Relaxed structures: Mo2V2S5Te3

In Mo2V2S5Te3, one Te atom in 6 (site 3 of 3) was replaced by Se or Sb. All runs used one cell of 24 atoms, in which the atoms and the lattice relaxed.

Mo2V2S5Te3 (Cm), relaxed in r2SCAN+D3(BJ):
{"group": "Cm", "cell": {"a": 26.466, "b": 3.242, "c": 5.747, "beta": 102.31}, "sites": [["Mo", "2a", 0.1285, 0.5, 0.3123], ["Mo", "2a", 0.3745, 0, 0.7135], ["S", "2a", 0.1862, 0, 0.5181], ["S", "2a", 0.3172, 0.5, 0.4836], ["S", "2a", 0.3185, 0, 0.996], ["S", "2a", 0.4308, 0, 0.1064], ["S", "2a", 0.4316, 0.5, 0.5957], ["Te", "2a", 0.051, 0, 0.3868], ["Te", "2a", 0.0589, 0.5, 0.8838], ["Te", "2a", 0.2, 0.5, 0.0304], ["V", "2a", 0.1282, 0, 0.7617], ["V", "2a", 0.3745, 0.5, 0.2116]]}

Mo2V2S5Te3 (Cm), relaxed in rVV10:
{"group": "Cm", "cell": {"a": 26.675, "b": 3.299, "c": 5.837, "beta": 102.4}, "sites": [["Mo", "2a", 0.1257, 0.5, 0.2869], ["Mo", "2a", 0.3713, 0, 0.688], ["S", "2a", 0.0681, 0, 0.4036], ["S", "2a", 0.069, 0.5, 0.8934], ["S", "2a", 0.1818, 0.5, 0.0042], ["S", "2a", 0.1833, 0, 0.5165], ["S", "2a", 0.3134, 0.5, 0.4817], ["Te", "2a", 0.2991, 0, 0.9694], ["Te", "2a", 0.4416, 0, 0.1166], ["Te", "2a", 0.4496, 0.5, 0.6145], ["V", "2a", 0.1256, 0, 0.7879], ["V", "2a", 0.3716, 0.5, 0.2373]]}

Mo2V2S5Te3 (Cm), relaxed in r2SCAN+D3(BJ)-ATM:
{"group": "Cm", "cell": {"a": 26.723, "b": 3.248, "c": 5.757, "beta": 102.21}, "sites": [["Mo", "2a", 0.1283, 0.5, 0.312], ["Mo", "2a", 0.3746, 0, 0.7138], ["S", "2a", 0.1854, 0, 0.5171], ["S", "2a", 0.3179, 0.5, 0.4844], ["S", "2a", 0.3192, 0, 0.9968], ["S", "2a", 0.4304, 0, 0.1061], ["S", "2a", 0.4312, 0.5, 0.5955], ["Te", "2a", 0.0516, 0, 0.3873], ["Te", "2a", 0.0595, 0.5, 0.8842], ["Te", "2a", 0.1992, 0.5, 0.0298], ["V", "2a", 0.128, 0, 0.7612], ["V", "2a", 0.3746, 0.5, 0.2116]]}

Mo2V2S5Te3 (Cm), relaxed in HSE06+D3(BJ):
{"group": "Cm", "cell": {"a": 25.446, "b": 3.162, "c": 5.624, "beta": 102.54}, "sites": [["Mo", "2a", 0.1284, 0.5, 0.3135], ["Mo", "2a", 0.3748, 0, 0.7129], ["S", "2a", 0.1891, 0, 0.5223], ["S", "2a", 0.3151, 0.5, 0.4803], ["S", "2a", 0.3169, 0, 0.995], ["S", "2a", 0.4331, 0, 0.1093], ["S", "2a", 0.4342, 0.5, 0.5971], ["Te", "2a", 0.0479, 0, 0.3841], ["Te", "2a", 0.0558, 0.5, 0.8809], ["Te", "2a", 0.2021, 0.5, 0.0323], ["V", "2a", 0.1276, 0, 0.7592], ["V", "2a", 0.3748, 0.5, 0.2131]]}

Se substituting for Te (site 3 of 3) in Mo2V2S5Te3 (Cm), 1 in 6, relaxed in r2SCAN+D3(BJ):
24
Lattice="0.0001 -6.4522 0.0003 1.1717 3.2263 -5.5988 12.0414 -1.6134 5.3728" pbc="T T T"
Te 2.396 -1.62 -4.342
Te 2.395 1.62 -4.342
V 3.95 -3.228 -2.943
V 3.961 0.001 -2.899
S 8.834 -3.227 -2.144
S 8.833 0.001 -2.144
Se 1.933 -3.226 -1.583
Te 1.64 0 -1.638
S 5.065 -3.226 -0.923
S 5.094 0 -0.909
Mo 3.43 -4.861 -0.375
Mo 3.43 -1.591 -0.374
Mo 9.862 -3.229 0.041
Mo 9.861 0.002 0.041
S 8.203 -4.839 0.711
S 8.205 -1.613 0.711
S 11.109 -4.839 1.326
S 11.103 -1.613 1.319
Te 4.84 -4.841 1.978
Te 4.841 -1.611 1.978
V 9.27 -4.839 2.853
V 9.273 -1.613 2.855
S 10.516 -6.45 4.048
S 10.515 -3.229 4.048

Se substituting for Te (site 3 of 3) in Mo2V2S5Te3 (Cm), 1 in 6, relaxed in rVV10:
24
Lattice="0 -6.5581 0.0001 1.1903 3.2791 -5.6861 12.146 -1.6397 5.4385" pbc="T T T"
Te 2.409 -1.645 -4.419
Te 2.407 1.645 -4.419
V 3.997 -3.281 -2.99
V 4.008 0.002 -2.956
S 8.912 -3.28 -2.19
S 8.912 0 -2.191
Te 1.646 0 -1.662
Se 1.935 -3.279 -1.613
S 5.128 -3.279 -0.942
S 5.145 0 -0.929
Mo 3.467 -4.932 -0.383
Mo 3.467 -1.626 -0.381
Mo 9.951 -3.282 0.03
Mo 9.95 0.003 0.029
S 8.268 -4.919 0.707
S 8.269 -1.64 0.708
S 11.216 -4.919 1.331
S 11.209 -1.64 1.324
Te 4.904 -4.92 2.007
Te 4.905 -1.638 2.008
V 9.352 -4.919 2.882
V 9.354 -1.64 2.884
S 10.613 -6.555 4.098
S 10.613 -3.282 4.098

Se substituting for Te (site 3 of 3) in Mo2V2S5Te3 (Cm), 1 in 6, relaxed in r2SCAN+D3(BJ)-ATM:
24
Lattice="0.0001 -6.4654 0.0001 1.1738 3.2328 -5.6045 12.1725 -1.6166 5.4012" pbc="T T T"
Te 2.428 -1.623 -4.34
Te 2.428 1.623 -4.34
V 3.982 -3.234 -2.942
V 3.993 0 -2.892
S 8.937 -3.233 -2.13
S 8.936 0 -2.131
Se 1.965 -3.233 -1.579
Te 1.668 0 -1.634
S 5.093 -3.232 -0.919
S 5.125 0 -0.903
Mo 3.46 -4.872 -0.371
Mo 3.459 -1.593 -0.37
Mo 9.965 -3.235 0.058
Mo 9.964 0.002 0.058
S 8.306 -4.849 0.728
S 8.308 -1.617 0.729
S 11.211 -4.849 1.343
S 11.206 -1.616 1.337
Te 4.872 -4.851 1.985
Te 4.873 -1.615 1.985
V 9.371 -4.849 2.874
V 9.374 -1.616 2.876
S 10.618 -6.463 4.069
S 10.617 -3.235 4.069

Se substituting for Te (site 3 of 3) in Mo2V2S5Te3 (Cm), 1 in 6, relaxed in HSE06+D3(BJ):
24
Lattice="0.0002 -6.3 0.0002 1.1464 3.1502 -5.4762 11.5744 -1.5755 5.2118" pbc="T T T"
Te 2.251 -1.584 -4.266
Te 2.251 1.583 -4.266
V 3.795 -3.151 -2.876
V 3.817 0 -2.845
S 8.471 -3.151 -2.138
S 8.47 0 -2.14
Se 1.791 -3.15 -1.567
Te 1.522 0 -1.627
S 4.944 -3.15 -0.912
S 4.975 0 -0.898
Mo 3.302 -4.745 -0.381
Mo 3.302 -1.554 -0.381
Mo 9.5 -3.154 0.01
Mo 9.499 0.003 0.009
S 7.843 -4.725 0.662
S 7.845 -1.576 0.664
S 10.748 -4.726 1.279
S 10.739 -1.575 1.27
Te 4.703 -4.731 1.932
Te 4.703 -1.569 1.932
V 8.921 -4.726 2.755
V 8.924 -1.575 2.756
S 10.168 -6.297 3.928
S 10.167 -3.154 3.928

Sb substituting for Te (site 3 of 3) in Mo2V2S5Te3 (Cm), 1 in 6, relaxed in r2SCAN+D3(BJ):
24
Lattice="0.0002 -6.4849 -0.0004 1.1652 3.2421 -5.5499 12.1809 -1.6214 5.3689" pbc="T T T"
Te 2.46 -1.622 -4.252
Te 2.461 1.621 -4.251
V 4.024 -0.001 -2.872
V 4.078 -3.242 -2.811
S 8.921 -3.244 -2.123
S 8.923 0 -2.123
Sb 1.571 -3.242 -1.632
Te 1.721 0 -1.595
S 5.118 0 -0.866
S 5.182 -3.242 -0.843
Mo 3.511 -4.838 -0.346
Mo 3.511 -1.647 -0.346
Mo 9.948 -3.242 0.054
Mo 9.949 -0.001 0.054
S 8.291 -4.864 0.71
S 8.292 -1.622 0.71
S 11.197 -4.864 1.321
S 11.203 -1.622 1.321
Te 4.924 -4.871 1.992
Te 4.923 -1.614 1.992
V 9.364 -4.864 2.838
V 9.365 -1.622 2.838
S 10.609 -6.484 4.026
S 10.61 -3.244 4.026

Sb substituting for Te (site 3 of 3) in Mo2V2S5Te3 (Cm), 1 in 6, relaxed in rVV10:
24
Lattice="0.0001 -6.596 0.0004 1.1853 3.2983 -5.6397 12.29 -1.6495 5.4346" pbc="T T T"
Te 2.486 -1.649 -4.326
Te 2.486 1.649 -4.327
V 4.123 -3.298 -2.852
V 4.076 0 -2.923
S 9.004 -3.299 -2.174
S 9.005 0 -2.174
Sb 1.564 -3.298 -1.656
Te 1.726 0 -1.623
S 5.245 -3.298 -0.859
S 5.181 0 -0.883
Mo 3.552 -4.923 -0.356
Mo 3.552 -1.673 -0.357
Mo 10.04 -3.297 0.039
Mo 10.041 -0.001 0.038
S 8.36 -4.948 0.702
S 8.361 -1.649 0.703
S 11.307 -4.947 1.323
S 11.313 -1.649 1.323
Te 4.986 -4.953 2.024
Te 4.986 -1.642 2.024
V 9.447 -4.947 2.864
V 9.449 -1.65 2.864
S 10.708 -6.596 4.074
S 10.709 -3.299 4.074

Sb substituting for Te (site 3 of 3) in Mo2V2S5Te3 (Cm), 1 in 6, relaxed in r2SCAN+D3(BJ)-ATM:
24
Lattice="-0.0001 -6.4991 0.0001 1.1674 3.2497 -5.5598 12.2957 -1.6247 5.3981" pbc="T T T"
Te 2.492 -1.625 -4.25
Te 2.492 1.625 -4.251
V 4.053 0.001 -2.871
V 4.106 -3.25 -2.809
S 9.012 -3.25 -2.111
S 9.013 0.001 -2.112
Sb 1.596 -3.25 -1.628
Te 1.746 0 -1.592
S 5.141 0 -0.863
S 5.206 -3.25 -0.84
Mo 3.535 -4.847 -0.343
Mo 3.535 -1.652 -0.344
Mo 10.039 -3.249 0.068
Mo 10.04 -0.001 0.068
S 8.383 -4.874 0.727
S 8.384 -1.624 0.727
S 11.287 -4.874 1.337
S 11.292 -1.625 1.337
Te 4.95 -4.882 1.999
Te 4.951 -1.617 1.998
V 9.453 -4.874 2.859
V 9.454 -1.625 2.859
S 10.698 -6.498 4.048
S 10.699 -3.25 4.048
